Relaxed structures: GeSiO4

In GeSiO4, one Ge atom in 5 was replaced by Ga or Sb. All runs used one cell of 30 atoms, in which the atoms and the lattice relaxed.

Ga substituting for Ge in GeSiO4 (I-4), 1 in 5, spin-polarized, relaxed in PBEsol (VASP):
{"group": "I-4", "cell": {"a": 11.195, "c": 7.57}, "sites": [["Ga", "2d", 0, 0.5, 0.75], ["Ge", "8g", 0.1003, 0.1969, 0.2502], ["O", "8g", 0.0005, 0.37, 0.8944], ["O", "8g", 0.0322, 0.8031, 0.129], ["O", "8g", 0.0687, 0.8995, 0.6187], ["O", "8g", 0.1055, 0.3275, 0.3748], ["O", "8g", 0.1951, 0.7726, 0.8821], ["Si", "2b", 0, 0, 0.5], ["Si", "8g", 0.099, 0.7025, 0.007]]}

Sb substituting for Ge in GeSiO4 (I-4), 1 in 5, spin-polarized, relaxed in PBEsol (VASP):
{"group": "C2", "cell": {"a": 16.04, "b": 7.25, "c": 11.173, "beta": 133.14}, "sites": [["Ge", "4c", 0.0915, 0.5514, 0.8807], ["Ge", "4c", 0.1945, 0.0387, 0.2894], ["O", "4c", 0.0105, 0.1711, 0.3798], ["O", "4c", 0.041, 0.4445, 0.2596], ["O", "4c", 0.0684, 0.9106, 0.1674], ["O", "4c", 0.0941, 0.6666, 0.0202], ["O", "4c", 0.1084, 0.7018, 0.7758], ["O", "4c", 0.1706, 0.9566, 0.6839], ["O", "4c", 0.1816, 0.4056, 0.5866], ["O", "4c", 0.1928, 0.1622, 0.154], ["O", "4c", 0.1973, 0.1804, 0.4181], ["O", "4c", 0.2071, 0.3995, 0.992], ["Sb", "2b", 0, 0.9962, 0.5], ["Si", "2a", 0, 0.7894, 0], ["Si", "4c", 0.1077, 0.2983, 0.4116], ["Si", "4c", 0.2207, 0.805, 0.8281]]}
